Relaxed structures from a DFT study of interstitial C in MgF2 (P42/mnm)

They can include metastable forms and reference structures, such as a clean host or a free molecule. Learned potentials proposed many of the starting structures, and made any amorphous part.

A periodic cell (CF52Mg26, charge +3, net moment 1 μB), relaxed in HSE06:
79
Lattice="9.2388 0 -3.0447 0 4.6194 -9.1341 4.6194 9.2388 0" pbc="T T T"
F 8.413 5.513 -10.663
F 10.09 8.305 -10.657
F 8.356 10.23 -10.693
Mg 11.756 11.352 -10.651
Mg 7.111 6.901 -10.65
F 6.05 5.926 -9.223
Mg 9.248 9.251 -9.155
F 10.653 10.644 -9.2
F 7.79 12.507 -9.197
F 12.38 12.48 -9.19
Mg 9.231 4.601 -9.135
F 1.406 5.938 -9.078
F 10.621 5.997 -9.082
F 3.143 7.805 -9.139
F 7.783 7.896 -9.135
Mg 4.665 9.025 -9.105
F 6.036 10.464 -9.088
Mg 4.639 13.794 -9.129
Mg 4.481 4.748 -9.042
F 5.415 3.658 -7.655
F 8.338 10.242 -7.697
F 8.348 5.559 -7.624
Mg 2.251 6.928 -7.553
Mg 6.943 6.869 -7.648
Mg 11.485 6.95 -7.587
F 5.5 8.146 -7.579
F 10.08 8.36 -7.558
F 3.814 10.011 -7.628
F 12.97 10.155 -7.616
Mg 6.891 11.536 -7.612
Mg 11.514 11.544 -7.633
F 5.472 12.848 -7.609
F 3.663 5.562 -7.532
Mg 9.101 9.383 -6.183
F 3.119 3.21 -6.062
F 7.758 3.291 -6.121
Mg 4.543 4.542 -6.091
Mg 9.196 4.668 -6.092
F 6.032 5.851 -6.143
Mg 4.626 9.138 -6.066
F 6.03 10.524 -6.121
F 10.655 6.022 -6.013
F 3.157 7.849 -6.039
F 7.821 7.87 -6.049
F 10.66 10.582 -6.034
Mg 6.826 6.817 -4.715
F 8.445 0.908 -4.571
Mg 2.098 2.29 -4.625
Mg 7.1 2.291 -4.614
F 10.049 3.701 -4.584
F 3.749 5.562 -4.562
F 8.361 10.307 -4.568
F 0.813 3.69 -4.545
F 8.352 5.625 -4.534
Mg 11.722 6.739 -4.543
F 5.545 8.255 -4.526
F 5.374 3.466 -4.401
F 9.909 8.162 -4.142
F 6.277 1.281 -3.072
F 7.822 3.277 -3.063
Mg 4.637 4.769 -3.071
F 6.122 6.032 -3.056
Mg 4.604 9.199 -3.054
F 1.423 1.342 -3.039
Mg 4.559 1.965 -3.046
F 3.137 3.238 -3.039
Mg 9.241 4.625 -3.039
F 10.725 5.945 -3.038
F 3.164 7.83 -2.968
F 12.426 7.801 -3.046
F 8.058 7.95 -3.043
C 9.263 8.486 -3.043
F 9.911 8.165 -1.947
F 5.404 3.426 -1.718
F 3.741 1.065 -1.527
F 3.871 5.452 -1.468
F 5.532 8.238 -1.545
Mg 2.107 2.293 -1.446
Mg 6.827 6.801 -1.391

A periodic cell (CF52Mg26, charge -4), relaxed in DD-RSH-CAM:
79
Lattice="9.2388 0 -3.0447 0 4.6194 -9.1341 4.6194 9.2388 0" pbc="T T T"
F 8.589 5.77 -10.604
Mg 6.877 6.826 -10.61
F 10.098 8.252 -10.605
F 8.322 10.028 -10.647
Mg 11.483 11.379 -10.602
F 9.778 12.341 -10.604
F 6.308 5.039 -10.307
Mg 9.186 4.578 -9.208
Mg 4.715 4.698 -9.221
F 1.366 5.986 -9.174
Mg 4.297 10.613 -9.152
F 6.174 10.744 -9.16
F 10.655 6.011 -9.094
F 3.004 7.805 -9.136
F 7.82 7.787 -9.098
Mg 9.201 9.156 -9.127
Mg 4.631 13.808 -9.137
F 10.659 10.483 -9.03
F 12.47 12.375 -8.993
F 7.893 12.484 -9.032
F 5.657 6.391 -8.694
Mg 2.293 6.872 -7.652
F 5.552 3.719 -7.635
F 3.626 5.446 -7.553
F 8.294 5.502 -7.649
F 10.113 8.282 -7.612
F 8.341 10.113 -7.628
F 12.972 10.09 -7.582
Mg 11.542 11.488 -7.611
Mg 6.999 11.592 -7.573
F 1.12 3.821 -7.499
Mg 6.923 7.008 -7.523
F 3.635 9.953 -7.447
F 5.82 8.495 -7.266
F 7.82 3.226 -6.176
F 10.619 5.984 -6.166
F 3.278 3.216 -6.074
Mg 4.631 4.626 -6.135
Mg 9.231 4.6 -6.144
F 3.24 7.755 -6.08
Mg 9.206 9.223 -6.061
F 10.655 10.63 -6.136
F 5.933 10.784 -6.104
F 6.029 6.003 -6.027
F 7.946 7.697 -6.044
Mg 4.649 9.199 -6.04
F 8.194 10.191 -4.848
F 8.444 1.038 -4.737
Mg 7.004 2.333 -4.654
F 10.077 3.597 -4.691
F 5.584 3.718 -4.673
F 10.124 8.281 -4.718
Mg 2.306 2.301 -4.585
F 0.911 3.737 -4.592
F 8.275 5.377 -4.625
F 3.736 5.462 -4.591
Mg 2.324 6.878 -4.605
Mg 11.538 6.883 -4.642
Mg 6.949 6.871 -4.542
F 5.55 8.302 -4.541
F 6.078 1.44 -3.315
F 10.533 5.723 -3.186
F 7.858 7.672 -3.152
F 3.241 7.796 -3.207
F 1.412 1.4 -3.111
F 7.865 3.145 -3.102
F 3.22 3.176 -3.113
Mg 4.699 4.503 -3.076
Mg 9.21 4.462 -3.079
F 6.031 5.968 -3.053
C 12.461 7.728 -3.009
Mg 4.667 9.172 -3.013
Mg 10.692 8.825 -2.892
F 5.643 3.576 -1.76
F 3.688 5.39 -1.742
F 5.763 8.39 -1.627
Mg 2.348 2.262 -1.539
Mg 7.179 7.032 -1.538
F 3.658 0.917 -1.394

A periodic cell (CF52Mg26, charge +3, net moment 1 μB), relaxed in DD-RSH-CAM:
79
Lattice="9.2388 0 -3.0447 0 4.6194 -9.1341 4.6194 9.2388 0" pbc="T T T"
F 8.391 5.486 -10.661
Mg 7.111 6.894 -10.654
F 10.097 8.331 -10.654
F 8.337 10.209 -10.69
Mg 11.769 11.324 -10.646
F 6.037 5.952 -9.215
Mg 9.242 9.256 -9.159
F 10.656 10.649 -9.196
F 12.407 12.438 -9.188
F 7.789 12.502 -9.195
Mg 9.229 4.606 -9.134
F 1.383 5.97 -9.085
F 10.608 6.021 -9.081
F 3.145 7.795 -9.129
F 7.799 7.865 -9.144
Mg 4.659 9.026 -9.098
F 6.018 10.492 -9.087
Mg 4.638 13.794 -9.125
Mg 4.467 4.768 -9.029
F 5.417 3.691 -7.654
Mg 6.944 6.871 -7.651
F 8.312 10.228 -7.705
F 8.332 5.538 -7.617
Mg 11.484 6.955 -7.585
F 5.52 8.171 -7.589
F 10.075 8.384 -7.559
F 3.81 9.984 -7.62
F 12.967 10.123 -7.61
Mg 6.879 11.54 -7.607
Mg 11.52 11.545 -7.635
F 5.486 12.877 -7.609
F 3.64 5.554 -7.532
Mg 2.241 6.935 -7.55
Mg 9.088 9.405 -6.2
F 3.119 3.203 -6.071
F 7.779 3.256 -6.117
Mg 4.528 4.553 -6.098
Mg 9.199 4.662 -6.093
F 6.015 5.879 -6.143
Mg 4.631 9.132 -6.062
F 6.015 10.552 -6.11
F 10.659 6.029 -6.013
F 3.165 7.829 -6.038
F 7.818 7.867 -6.048
F 10.644 10.61 -6.048
Mg 6.823 6.814 -4.725
Mg 2.098 2.303 -4.623
Mg 7.103 2.278 -4.616
F 0.823 3.711 -4.551
F 10.06 3.722 -4.579
F 3.751 5.537 -4.556
F 13.043 10.11 -4.572
F 8.371 10.335 -4.572
F 8.334 5.598 -4.542
Mg 11.742 6.711 -4.545
F 5.551 8.262 -4.531
F 5.371 3.474 -4.383
F 9.917 8.164 -4.12
F 6.265 1.332 -3.074
F 7.849 3.246 -3.066
Mg 4.653 4.769 -3.074
F 6.12 6.056 -3.054
Mg 4.611 9.192 -3.051
F 1.408 1.371 -3.036
Mg 4.555 1.979 -3.048
F 3.144 3.214 -3.038
Mg 9.235 4.621 -3.039
F 10.725 5.951 -3.038
F 3.187 7.792 -2.967
F 12.454 7.751 -3.042
F 8.101 7.92 -3.044
C 9.274 8.466 -3.044
F 9.916 8.172 -1.968
F 5.405 3.432 -1.733
F 3.751 1.091 -1.525
F 3.872 5.421 -1.476
F 5.539 8.251 -1.536
Mg 2.109 2.305 -1.443
Mg 6.822 6.805 -1.38

A periodic cell (CF52Mg26, charge +3, atomic moments summing to 0.7 μB), relaxed in r2SCAN:
79
Lattice="9.2388 0 -3.0447 0 4.6194 -9.1341 4.6194 9.2388 0" pbc="T T T"
F 8.409 5.51 -10.664
F 10.095 8.305 -10.659
F 8.355 10.226 -10.692
Mg 11.747 11.357 -10.651
Mg 7.109 6.9 -10.647
F 6.047 5.931 -9.221
Mg 9.248 9.25 -9.155
F 10.65 10.643 -9.197
F 7.794 12.505 -9.196
F 12.385 12.478 -9.188
Mg 9.231 4.601 -9.136
F 1.404 5.938 -9.08
F 10.619 5.997 -9.086
F 3.148 7.799 -9.143
F 7.786 7.895 -9.133
Mg 4.662 9.032 -9.104
F 6.033 10.468 -9.091
Mg 4.639 13.793 -9.129
Mg 4.486 4.742 -9.045
F 5.422 3.658 -7.654
F 8.336 10.238 -7.696
F 8.345 5.557 -7.625
Mg 2.253 6.926 -7.556
Mg 6.941 6.871 -7.644
Mg 11.486 6.949 -7.591
F 5.502 8.153 -7.579
F 10.086 8.36 -7.56
F 3.806 10.012 -7.629
F 12.966 10.152 -7.615
Mg 6.892 11.534 -7.614
Mg 11.517 11.542 -7.632
F 5.477 12.852 -7.608
F 3.662 5.559 -7.534
Mg 9.105 9.378 -6.181
F 3.127 3.204 -6.061
F 7.762 3.289 -6.12
Mg 4.545 4.544 -6.093
Mg 9.195 4.668 -6.093
F 6.031 5.855 -6.14
Mg 4.625 9.142 -6.068
F 6.028 10.525 -6.123
F 10.65 6.023 -6.016
F 3.162 7.848 -6.043
F 7.823 7.869 -6.048
F 10.658 10.585 -6.033
Mg 6.831 6.823 -4.709
F 8.44 0.904 -4.57
Mg 2.099 2.291 -4.626
Mg 7.099 2.289 -4.613
F 10.05 3.702 -4.584
F 3.742 5.559 -4.567
F 8.362 10.303 -4.56
F 0.817 3.694 -4.545
F 8.352 5.622 -4.532
Mg 11.712 6.746 -4.543
F 5.545 8.258 -4.528
F 5.37 3.462 -4.395
F 9.921 8.161 -4.158
F 6.276 1.275 -3.07
F 7.821 3.275 -3.061
Mg 4.629 4.774 -3.068
F 6.116 6.034 -3.055
Mg 4.604 9.198 -3.054
F 1.42 1.343 -3.041
Mg 4.563 1.978 -3.046
F 3.132 3.242 -3.039
Mg 9.24 4.623 -3.039
F 10.717 5.948 -3.037
F 3.17 7.826 -2.972
F 12.428 7.802 -3.046
F 8.048 7.931 -3.044
C 9.264 8.5 -3.043
F 9.922 8.164 -1.931
F 5.4 3.425 -1.72
F 3.743 1.059 -1.536
F 3.858 5.452 -1.465
F 5.534 8.241 -1.546
Mg 2.107 2.293 -1.449
Mg 6.832 6.806 -1.395
